Relaxed structures: TaNbN2

One point defect at a time was put into TaNbN2: Nb vacancy (6-fold site); Ta vacancy (3-fold site). The perfect cell has 24 atoms. Its lattice was held, and the atoms relaxed.

TaNbN2 (Cm), relaxed in PBE (VASP):
{"group": "Cm", "cell": {"a": 7.841, "b": 9.065, "c": 5.233, "beta": 131.86}, "sites": [["N", "2a", 0.0032, 0.5, 0.1122], ["N", "2a", 0.4969, 0.5, 0.6048], ["N", "4b", 0.0002, 0.1964, 0.1962], ["N", "4b", 0.4997, 0.1952, 0.6952], ["Nb", "2a", 0.4991, 0.5, 0.9995], ["Nb", "4b", 0.2496, 0.1659, 0.7503], ["Ta", "2a", 0.001, 0.5, 0.5007], ["Ta", "4b", 0.2504, 0.3327, 0.2496]]}

A neutral Nb vacancy (6-fold site) in TaNbN2 (Cm), 24-atom cell, relaxed in PBE (VASP):
23
Lattice="3.9209 -4.5327 -0.0056 3.9209 4.5327 -0.0056 0.8685 0 7.7932" pbc="T T T"
Nb 3.918 -4.523 0.016
N 3.442 -0.078 0.381
N 3.31 -2.745 0.746
N 3.143 2.813 0.754
Nb 4.983 -1.438 0.99
Ta 2.174 -0.024 1.943
N 5.768 -0.05 2.437
N 5.432 -2.778 2.687
Ta 3.194 -3.02 2.845
N 5.427 2.798 2.765
Ta 3.302 2.998 2.869
Nb 4.383 -0.012 3.894
N 7.862 0.015 4.291
N 3.678 -1.779 4.632
N 3.688 1.766 4.653
Nb 5.45 -3.024 4.864
Nb 5.449 3.063 4.865
Ta 6.523 0.021 5.824
N 2.266 0.001 6.304
N 5.853 1.785 6.538
N 5.873 -1.753 6.61
Ta 3.684 -1.595 6.828
Ta 3.764 1.519 6.877

A neutral Ta vacancy (3-fold site) in TaNbN2 (Cm), 24-atom cell, relaxed in PBE (VASP):
23
Lattice="3.9209 -4.5327 -0.0056 3.9209 4.5327 -0.0056 0.8685 0 7.7932" pbc="T T T"
N 3.566 0 0.363
N 3.253 -2.751 0.771
N 3.253 2.751 0.771
Nb 5.015 -1.485 0.968
Nb 5.015 1.485 0.968
N 5.746 0 2.356
N 5.375 -2.685 2.728
N 5.375 2.685 2.728
Ta 3.252 -2.99 2.92
Ta 3.252 2.99 2.92
Nb 4.4 0 3.894
N 7.88 0 4.28
N 3.653 -1.742 4.658
N 3.653 1.742 4.658
Nb 5.421 -3.02 4.849
Nb 5.421 3.02 4.849
Ta 6.536 0 5.842
N 2.251 0 6.312
N 5.861 -1.788 6.585
N 5.861 1.788 6.585
Ta 3.728 -1.501 6.825
Ta 3.728 1.501 6.825
Nb 8.693 0 7.777
